Relaxed structures: Zr4ZnGeC2

One point defect at a time was put into Zr4ZnGeC2: C vacancy; Zn vacancy. The perfect cell has 32 atoms. Its lattice was held, and the atoms relaxed.

Zr4ZnGeC2 (P-6m2), relaxed in PBE (GPAW):
{"group": "P-6m2", "cell": {"a": 3.325, "c": 14.075}, "sites": [["C", "2i", "2/3", "1/3", 0.2541], ["Ge", "1b", 0, 0, 0.5], ["Zn", "1c", "1/3", "2/3", 0], ["Zr", "2g", 0, 0, 0.1648], ["Zr", "2h", "1/3", "2/3", 0.3444]]}

A neutral C vacancy in Zr4ZnGeC2 (P-6m2), 32-atom cell, relaxed in PBE (GPAW):
{"group": "P3m1", "cell": {"a": 6.649, "c": 14.075}, "sites": [["C", "1b", "1/3", "2/3", 0.2545], ["C", "3d", 0.332, 0.166, 0.253], ["C", "3d", 0.3325, 0.1662, 0.7468], ["Ge", "1a", 0, 0, 0.499], ["Ge", "3d", 0.5007, 0.0013, 0.4999], ["Zn", "1c", "2/3", "1/3", 0.0012], ["Zn", "3d", 0.1749, 0.3497, 0.9989], ["Zr", "1a", 0, 0, 0.1618], ["Zr", "1a", 0, 0, 0.8362], ["Zr", "1c", "2/3", "1/3", 0.3435], ["Zr", "1c", "2/3", "1/3", 0.6562], ["Zr", "3d", 0.0011, 0.5005, 0.1649], ["Zr", "3d", 0.1621, 0.3242, 0.6551], ["Zr", "3d", 0.1662, 0.3324, 0.3441], ["Zr", "3d", 0.5063, 0.0125, 0.8377]]}

A neutral Zn vacancy in Zr4ZnGeC2 (P-6m2), 32-atom cell, relaxed in PBE (GPAW):
{"group": "P-6m2", "cell": {"a": 6.649, "c": 14.075}, "sites": [["C", "2i", "2/3", "1/3", 0.2519], ["C", "6n", 0.1661, 0.3322, 0.2518], ["Ge", "1d", "1/3", "2/3", 0.5], ["Ge", "3k", 0.3312, 0.1656, 0.5], ["Zn", "3j", 0.0114, 0.5057, 0], ["Zr", "2g", 0, 0, 0.3419], ["Zr", "2h", "1/3", "2/3", 0.163], ["Zr", "6n", 0.0003, 0.5002, 0.3428], ["Zr", "6n", 0.3372, 0.1686, 0.1622]]}
